Relaxed structures: Y4GaScN6

In Y4GaScN6, every Sc atom was replaced by Al or In. Each began in the structure of Y4GaScN6, and the atoms and the lattice relaxed within its symmetry.

Y4GaAlN6 (C2/m), unstable to distortion according to a learned potential, relaxed in PBEsol (VASP):
{"group": "C2/m", "cell": {"a": 5.816, "b": 9.701, "c": 5.816, "beta": 111.7}, "sites": [["Al", "2d", 0, 0.5, 0.5], ["Ga", "2a", 0, 0, 0], ["N", "4i", 0.2268, 0.5, 0.2759], ["N", "8j", 0.2495, 0.1524, 0.2485], ["Y", "4g", 0, 0.3342, 0], ["Y", "4h", 0, 0.1657, 0.5]]}

Y4GaInN6 (C2/m), unstable to distortion according to a learned potential, relaxed in PBEsol (VASP):
{"group": "C2/m", "cell": {"a": 5.864, "b": 9.906, "c": 5.86, "beta": 110.07}, "sites": [["Ga", "2a", 0, 0, 0], ["In", "2d", 0, 0.5, 0.5], ["N", "4i", 0.238, 0, 0.7612], ["N", "8j", 0.2447, 0.1623, 0.2462], ["Y", "4g", 0, 0.3343, 0], ["Y", "4h", 0, 0.1647, 0.5]]}

Y4GaInN6 (C2/m), unstable to distortion according to a learned potential, relaxed in r2SCAN (VASP):
{"group": "C2/m", "cell": {"a": 5.899, "b": 9.978, "c": 5.895, "beta": 110.17}, "sites": [["Ga", "2a", 0, 0, 0], ["In", "2d", 0, 0.5, 0.5], ["N", "4i", 0.2391, 0, 0.7599], ["N", "8j", 0.2445, 0.1609, 0.2459], ["Y", "4g", 0, 0.3345, 0], ["Y", "4h", 0, 0.1643, 0.5]]}

Y4GaAlN6 (C2/m), held on the lattice of Y4GaScN6, relaxed in HSE06 (VASP):
{"group": "C2/m", "cell": {"a": 5.849, "b": 9.95, "c": 5.849, "beta": 110.8}, "sites": [["Al", "2d", 0, 0.5, 0.5], ["Ga", "2a", 0, 0, 0], ["N", "4i", 0.2278, 0.5, 0.2749], ["N", "8j", 0.2471, 0.1525, 0.2468], ["Y", "4g", 0, 0.3361, 0], ["Y", "4h", 0, 0.1635, 0.5]]}

Y4GaAlN6 (C2/m), held on the lattice of Y4GaScN6, relaxed in PBEsol (VASP):
{"group": "C2/m", "cell": {"a": 5.832, "b": 9.911, "c": 5.832, "beta": 110.77}, "sites": [["Al", "2d", 0, 0.5, 0.5], ["Ga", "2a", 0, 0, 0], ["N", "4i", 0.2269, 0.5, 0.2757], ["N", "8j", 0.2484, 0.1537, 0.2479], ["Y", "4g", 0, 0.3355, 0], ["Y", "4h", 0, 0.1642, 0.5]]}

Y4GaAlN6 (C2/m), held on the lattice of Y4GaScN6, relaxed in r2SCAN (VASP):
{"group": "C2/m", "cell": {"a": 5.875, "b": 9.984, "c": 5.875, "beta": 110.83}, "sites": [["Al", "2d", 0, 0.5, 0.5], ["Ga", "2a", 0, 0, 0], ["N", "4i", 0.2245, 0.5, 0.2787], ["N", "8j", 0.2468, 0.1527, 0.2465], ["Y", "4g", 0, 0.336, 0], ["Y", "4h", 0, 0.1636, 0.5]]}
